Relaxed structures: TiNbCN

One point defect at a time was put into TiNbCN: Nb vacancy; Ti-on-Nb antisite. The perfect cell has 28 atoms. Its lattice was held, and the atoms relaxed.

A neutral Nb vacancy in TiNbCN (R3m), 28-atom cell, relaxed in PBEsol (VASP):
{"group": "R3", "cell": {"a": 8.099, "c": 15.097}, "sites": [["C", "3a", 0, 0, 0.1761], ["C", "9b", 0.049, 0.2417, 0.8432], ["C", "9b", 0.1436, 0.7147, 0.176], ["N", "3a", 0, 0, 0.6815], ["N", "9b", 0.0465, 0.2377, 0.3478], ["N", "9b", 0.1365, 0.7165, 0.6826], ["Nb", "9b", 0.0531, 0.2481, 0.5949], ["Nb", "9b", 0.1408, 0.72, 0.9254], ["Ti", "3a", 0, 0, 0.4316], ["Ti", "9b", 0.0541, 0.2332, 0.0912], ["Ti", "9b", 0.1512, 0.7164, 0.4337]]}

A neutral Ti-on-Nb antisite in TiNbCN (R3m), 28-atom cell, relaxed in PBEsol (VASP):
{"group": "R3", "cell": {"a": 8.099, "c": 15.097}, "sites": [["C", "3a", 0, 0, 0.1752], ["C", "9b", 0.047, 0.235, 0.8436], ["C", "9b", 0.1431, 0.715, 0.1752], ["N", "3a", 0, 0, 0.6816], ["N", "9b", 0.0481, 0.2387, 0.348], ["N", "9b", 0.146, 0.7141, 0.6798], ["Nb", "9b", 0.0485, 0.239, 0.593], ["Nb", "9b", 0.1428, 0.7149, 0.9265], ["Ti", "3a", 0, 0, 0.4314], ["Ti", "3a", 0, 0, 0.9282], ["Ti", "9b", 0.0483, 0.2373, 0.0967], ["Ti", "9b", 0.1433, 0.7138, 0.4315]]}
